Relaxed structures: MgZn2O3

A uniaxial stress strained MgZn2O3 along [001]. Positive strain is tensile. The atoms and the rest of the lattice relaxed, so that the only stress is the imposed one.

MgZn2O3 (Imm2), relaxed in PBEsol (VASP):
{"group": "Imm2", "cell": {"a": 3.239, "b": 9.676, "c": 4.536}, "sites": [["Mg", "2a", 0, 0, 0.9968], ["O", "2b", 0, 0.5, 0.2525], ["O", "4d", 0, 0.1657, 0.2494], ["Zn", "4d", 0, 0.3334, 0.0009]]}

MgZn2O3 (Imm2), relaxed in vdW-DF2 (SIESTA):
{"group": "Imm2", "cell": {"a": 3.331, "b": 9.965, "c": 4.677}, "sites": [["Mg", "2a", 0, 0, 0.9972], ["O", "2b", 0, 0.5, 0.2561], ["O", "4d", 0, 0.1647, 0.2474], ["Zn", "4d", 0, 0.3336, 0.0009]]}

MgZn2O3 (Imm2), -2.4% uniaxial strain along [001], relaxed in PBEsol (VASP):
{"group": "Imm2", "cell": {"a": 3.272, "b": 9.778, "c": 4.427}, "sites": [["Mg", "2a", 0, 0, 0.0034], ["O", "2b", 0, 0.5, 0.7475], ["O", "4d", 0, 0.1657, 0.7506], ["Zn", "4d", 0, 0.3332, 0.999]]}

MgZn2O3 (Imm2), -2.4% uniaxial strain along [001], relaxed in vdW-DF2 (SIESTA):
{"group": "Imm2", "cell": {"a": 3.367, "b": 10.074, "c": 4.565}, "sites": [["Mg", "2a", 0, 0, 0.9971], ["O", "2b", 0, 0.5, 0.2563], ["O", "4d", 0, 0.1647, 0.2473], ["Zn", "4d", 0, 0.3336, 0.001]]}

MgZn2O3 (Imm2), -1.2% uniaxial strain along [001], relaxed in PBEsol (VASP):
{"group": "Imm2", "cell": {"a": 3.255, "b": 9.727, "c": 4.481}, "sites": [["Mg", "2a", 0, 0, 0.9967], ["O", "2b", 0, 0.5, 0.2525], ["O", "4d", 0, 0.1657, 0.2494], ["Zn", "4d", 0, 0.3333, 0.001]]}

MgZn2O3 (Imm2), -1.2% uniaxial strain along [001], relaxed in vdW-DF2 (SIESTA):
{"group": "Imm2", "cell": {"a": 3.35, "b": 10.016, "c": 4.621}, "sites": [["Mg", "2a", 0, 0, 0.9972], ["O", "2b", 0, 0.5, 0.2563], ["O", "4d", 0, 0.1647, 0.2474], ["Zn", "4d", 0, 0.3336, 0.0008]]}

MgZn2O3 (Imm2), +1.2% uniaxial strain along [001], relaxed in PBEsol (VASP):
{"group": "Imm2", "cell": {"a": 3.222, "b": 9.626, "c": 4.59}, "sites": [["Mg", "2a", 0, 0, 0.0032], ["O", "2b", 0, 0.5, 0.7474], ["O", "4d", 0, 0.1657, 0.7506], ["Zn", "4d", 0, 0.3335, 0.9991]]}

MgZn2O3 (Imm2), +1.2% uniaxial strain along [001], relaxed in vdW-DF2 (SIESTA):
{"group": "Imm2", "cell": {"a": 3.315, "b": 9.92, "c": 4.733}, "sites": [["Mg", "2a", 0, 0, 0.997], ["O", "2b", 0, 0.5, 0.256], ["O", "4d", 0, 0.1647, 0.2475], ["Zn", "4d", 0, 0.3336, 0.001]]}

MgZn2O3 (Imm2), +2.4% uniaxial strain along [001], relaxed in PBEsol (VASP):
{"group": "Imm2", "cell": {"a": 3.206, "b": 9.576, "c": 4.645}, "sites": [["Mg", "2a", 0, 0, 0.9969], ["O", "2b", 0, 0.5, 0.2526], ["O", "4d", 0, 0.1657, 0.2494], ["Zn", "4d", 0, 0.3336, 0.0008]]}

MgZn2O3 (Imm2), +2.4% uniaxial strain along [001], relaxed in vdW-DF2 (SIESTA):
{"group": "Imm2", "cell": {"a": 3.302, "b": 9.875, "c": 4.789}, "sites": [["Mg", "2a", 0, 0, 0.9969], ["O", "2b", 0, 0.5, 0.2561], ["O", "4d", 0, 0.1647, 0.2475], ["Zn", "4d", 0, 0.3339, 0.001]]}

MgZn2O3 (Imm2), +2.4% uniaxial strain along [001], other dimensions held, relaxed in PBEsol (VASP):
{"group": "Imm2", "cell": {"a": 3.239, "b": 9.676, "c": 4.645}, "sites": [["Mg", "2a", 0, 0, 0.9968], ["O", "2b", 0, 0.5, 0.2522], ["O", "4d", 0, 0.1659, 0.2496], ["Zn", "4d", 0, 0.3335, 0.0009]]}

MgZn2O3 (Imm2), +2.4% uniaxial strain along [001], other dimensions held, relaxed in vdW-DF2 (SIESTA):
{"group": "Imm2", "cell": {"a": 3.33, "b": 9.964, "c": 4.789}, "sites": [["Mg", "2a", 0, 0, 0.9971], ["O", "2b", 0, 0.5, 0.2557], ["O", "4d", 0, 0.1648, 0.2475], ["Zn", "4d", 0, 0.3339, 0.001]]}
